Relaxed structures: Sc2GeTe

In Sc2GeTe, one Te atom in 7 was replaced by Se or Sb. All runs used one cell of 28 atoms, in which the atoms and the lattice relaxed.

Sc2GeTe (R3m), relaxed in r2SCAN:
{"group": "R3m", "cell": {"a": 4.004, "c": 20.429}, "sites": [["Ge", "3a", 0, 0, 0.5927], ["Sc", "3a", 0, 0, 0.1906], ["Sc", "3a", 0, 0, 0.9996], ["Te", "3a", 0, 0, 0.763]]}

Se substituting for Te in Sc2GeTe (R3m), 1 in 7, relaxed in r2SCAN:
{"group": "R3", "cell": {"a": 10.543, "c": 20.352}, "sites": [["Ge", "3a", 0, 0, 0.4069], ["Ge", "9b", 0.0491, 0.8097, 0.0734], ["Ge", "9b", 0.1385, 0.4266, 0.4078], ["Sc", "3a", 0, 0, 0.0002], ["Sc", "3a", 0, 0, 0.8088], ["Sc", "9b", 0.0467, 0.8096, 0.6677], ["Sc", "9b", 0.0484, 0.8098, 0.4761], ["Sc", "9b", 0.1472, 0.4341, 0.9984], ["Sc", "9b", 0.15, 0.4367, 0.8116], ["Se", "3a", 0, 0, 0.2355], ["Te", "9b", 0.0478, 0.8088, 0.9035], ["Te", "9b", 0.1431, 0.4273, 0.2371]]}

Se substituting for Te in Sc2GeTe (R3m), 1 in 7, relaxed in PBEsol:
{"group": "R3", "cell": {"a": 10.43, "c": 19.969}, "sites": [["Ge", "3a", 0, 0, 0.592], ["Ge", "9b", 0.0448, 0.2405, 0.2588], ["Ge", "9b", 0.1429, 0.7163, 0.5934], ["Sc", "3a", 0, 0, 0.0005], ["Sc", "3a", 0, 0, 0.1909], ["Sc", "9b", 0.0462, 0.2311, 0.6692], ["Sc", "9b", 0.0468, 0.2292, 0.8545], ["Sc", "9b", 0.1426, 0.7128, 0.9998], ["Sc", "9b", 0.1429, 0.715, 0.1898], ["Se", "3a", 0, 0, 0.7637], ["Te", "9b", 0.0487, 0.2395, 0.4296], ["Te", "9b", 0.1425, 0.7145, 0.7632]]}

Sb substituting for Te in Sc2GeTe (R3m), 1 in 7, relaxed in r2SCAN:
{"group": "R3", "cell": {"a": 10.659, "c": 20.158}, "sites": [["Ge", "3a", 0, 0, 0.4045], ["Ge", "9b", 0.0471, 0.8094, 0.0744], ["Ge", "9b", 0.1414, 0.4289, 0.4076], ["Sb", "3a", 0, 0, 0.2399], ["Sc", "3a", 0, 0, 0.0008], ["Sc", "3a", 0, 0, 0.8096], ["Sc", "9b", 0.0466, 0.8092, 0.6673], ["Sc", "9b", 0.048, 0.8104, 0.4751], ["Sc", "9b", 0.1411, 0.4261, 0.9988], ["Sc", "9b", 0.1448, 0.4313, 0.8116], ["Te", "9b", 0.0455, 0.8089, 0.9034], ["Te", "9b", 0.1442, 0.4312, 0.2362]]}

Sb substituting for Te in Sc2GeTe (R3m), 1 in 7, relaxed in PBEsol:
{"group": "R3", "cell": {"a": 10.583, "c": 19.665}, "sites": [["Ge", "3a", 0, 0, 0.3957], ["Ge", "9b", 0.046, 0.8107, 0.0762], ["Ge", "9b", 0.1414, 0.4302, 0.4083], ["Sb", "3a", 0, 0, 0.2453], ["Sc", "3a", 0, 0, 0.001], ["Sc", "3a", 0, 0, 0.8105], ["Sc", "9b", 0.0457, 0.8085, 0.6672], ["Sc", "9b", 0.0478, 0.8109, 0.4734], ["Sc", "9b", 0.1322, 0.4142, 0.9984], ["Sc", "9b", 0.1432, 0.4297, 0.8134], ["Te", "9b", 0.043, 0.8072, 0.9031], ["Te", "9b", 0.1467, 0.4347, 0.2352]]}
